Cd2PtSSe2 (P-3m1)

Cd2PtSSe2 was modelled from Pb2SnSSe2 (P-3m1; itself made from PbSe by substitution) by replacing Pb by Cd, then replacing Sn by Pt.

Method
Structure relaxed by r2SCAN in the program VASP. Also run on that structure: the hybrid HSE06 (VASP). Relaxed separately: PBEsol (VASP) and the machine-learned potential PET-OMAD-S.

Computing times, on virtual CPUs of a shared Intel Xeon server
Method | k-points | One run
r2SCAN (VASP) | 11×11×4 | 2.4 min on 1 CPU
PBEsol (VASP) | 11×11×4 | 61 s on 1 CPU
HSE06 (VASP) | 10×10×4 | 16 min on 16 CPUs
HSE12s (VASP) | 6×6×2 | 8 min on 12 CPUs
PET-OMAD-S | n/a | under 1 s on 1 CPU
One run is the wall time to compute the 6-atom cell from scratch, at fixed geometry with those k-points, plus any analysis of its bands, orbitals and charges, which differs between methods. HSE06 (VASP) takes its exact exchange from every second k-point along each axis.

The formation energy's elemental references include the S8 molecule. Optical values are for the mean permittivity over polarisations, from direct transitions, broadened by 0.1 eV or more, and lack excitons, local fields and phonons. They have a k-mesh of their own (18×18×6), which can leave them a few per cent off. Free electrons have Gaussian fillings of 0.2 eV here, and an assumed damping of 0.1 eV. In tests on known metals, the reflectance of orange or red light was typically 5 points off, but up to 30 in coloured ones such as copper and gold. In tests on known crystals, the index and extinction at 193 nm were typically 0.1 off, and at times 0.6. HSE06 tends to make a metal's bands too wide and its moments too large, so a GGA is often nearer to measurement. The density of states is a broadened average over interpolated bands, and can be 20% or more from the value at the Fermi level itself.

Structure
data_Cd2PtSSe2
_symmetry_space_group_name_H-M 'P-3m1'
_symmetry_Int_Tables_number 164
_cell_length_a 3.835
_cell_length_b 3.835
_cell_length_c 9.697
_cell_angle_alpha 90
_cell_angle_beta 90
_cell_angle_gamma 120
loop_
_atom_site_label
_atom_site_fract_x
_atom_site_fract_y
_atom_site_fract_z
S1 0 0 0
Se1 0.3333 0.6667 0.3596
Pt1 0 0 0.5
Cd1 0.6667 0.3333 0.1615

Properties
Property | r2SCAN | HSE06 | PBEsol | PET-OMAD-S
Formation energy (eV/atom) | −0.427 | n/a | −0.343 | −0.350
Volume per atom (Å³) | 20.58 | n/a | 20.09 | 19.97
Reflectance at 589 nm (%) | 32.3 | n/a | 41.6 | n/a
Refractive index at 589 nm | 2.95 | n/a | 3.31 | n/a
Extinction coefficient at 193 nm | 1.82 | n/a | 1.83 | n/a
Bulk modulus (GPa) | n/a | n/a | 84 | 80
Density of states at E_F (states/eV per atom) | 0.32 | 0.25 | 0.31 | n/a
Highest phonon at Γ (cm⁻¹) | n/a | n/a | 186 | 190

It has no band gap in r2SCAN, and the states at the Fermi level are mainly Pt d and Se p. It has none in HSE06 either.

Stability
At 0 K, PBEsol finds no imaginary vibration at the zone centre.